Computed properties of Zr2VN3 (P-3m1)

This crystal was built from Zr2NbN3 (P-3m1; itself made from ZrN by substitution) by replacing Nb by V.

Method
The geometry is from PBE (VASP, 520 eV cutoff) under symmetry constraints. Values from the machine-learned potential PET-OMat-S follow a separate relaxation.

Computing times, on virtual CPUs of a shared server
Method | k-points | One run
PBE (VASP) | 14×14×5 | 2.8 min on 2 CPUs
MS2 (VASP) | 14×14×5 | 16 min on 2 CPUs
PET-OMat-S | n/a | under 1 s on 1 CPU
One run is the wall time to compute the 6-atom cell from scratch, at fixed geometry with those k-points, plus any analysis of its bands, orbitals and charges, which differs between methods.

The density of states is a broadened average over interpolated bands, and can be 20% or more from the value at the Fermi level itself. The properties listed below are for a state without spin. A further run found that under PBE a magnetic state lies lower, so the missing moment comes from the set-up and isn't that functional's prediction.

Properties
Formation energy (eV/atom): PBE gives −1.446, PET-OMat-S gives −1.504
Volume per atom (Å³): PBE gives 11.01, PET-OMat-S gives 11.07
Bulk modulus (GPa): PET-OMat-S gives 236
Density of states at E_F (states/eV per atom): PBE gives 0.53

It has no band gap in PBE, and the states at the Fermi level are mainly V d and Zr d.

Stability
At 0 K, PET-OMat-S finds no imaginary vibration in a supercell of 24 atoms.

Structure
The crystal is trigonal (P-3m1). Its primitive cell in POSCAR format:
Zr2VN3
1.0
0 -2.7466 1.5857
0 2.7466 1.5857
-7.5849 0 0
N Zr V
3 2 1
Direct
0.3333 0.6667 0.6489
0.6667 0.3333 0.3511
0 0 0
0.3333 0.6667 0.1807
0.6667 0.3333 0.8193
0 0 0.5